Computed properties of W2SeTe3 (Pmm2)

W2SeTe3 was built from Mo2SeTe3 (Pmm2; itself made from MoTe2 by substitution) by replacing Mo by W.

How was it computed?
Structure relaxed by rev-vdW-DF2 in the program VASP. Also run on that structure: the hybrid HSE06@PBE (GPAW) and GLLB-SC (GPAW).

Computing times, on virtual CPUs of a shared server
Method | k-points | One run
rev-vdW-DF2 (VASP) | 7×2×4 | not given
GLLB-SC (GPAW) | 7×2×4 | 2.5 min on 4 CPUs
HSE06@PBE (GPAW) | 4×1×3 | 75 s on 4 CPUs
One run is the wall time to compute the 12-atom cell from scratch, at fixed geometry with those k-points, plus any analysis of its bands, orbitals and charges, which differs between methods.

The HSE06@PBE k-mesh misses a band edge, which was reached by a step of 0.47 eV along the rev-vdW-DF2 bands. Spin-orbit coupling is left out of the properties listed below, though the crystal holds Te and W. In rev-vdW-DF2, the conduction edge lies off the points of symmetry and was only roughly located, which at times puts the electron mass 10% or more off. In GLLB-SC, the valence edge lies off the points of symmetry and was only roughly located, which at times puts the hole mass 10% or more off. A review of the runs doubts the band gap from HSE06@PBE (GPAW), as the step to a band edge, which was taken from another method's bands, may not hold here.

Where are the atoms?
The crystal is orthorhombic (Pmm2). Its primitive cell in POSCAR format:
W2SeTe3
1.0
3.4771 0 0
0 13.9373 0
0 0 6.0197
Se W Te
2 4 6
Direct
0.5 0.3808 0.6696
0.5 0.6192 0.6696
0.5 0 0.6669
0 0.5 0.8216
0 0 0.1641
0.5 0.5 0.3475
0 0.867 0.8314
0 0.133 0.8314
0 0.3703 0.1661
0.5 0.868 0.3329
0.5 0.132 0.3329
0 0.6297 0.1661

What does the calculation predict?
Property | Method and value
Band gap (eV) | rev-vdW-DF2 gives 0.70, HSE06@PBE gives 1.16, GLLB-SC gives 1.01
Formation energy (eV/atom) | rev-vdW-DF2 gives −0.162
Volume per atom (Å³) | rev-vdW-DF2 gives 24.31
Harmonic-mean electron mass (m_e) | rev-vdW-DF2 gives 0.485, GLLB-SC gives 0.510
Harmonic-mean hole mass (m_e) | GLLB-SC gives 0.52

In rev-vdW-DF2 the gap is nearly direct; the valence edge is mainly W d; the conduction edge is mainly W d.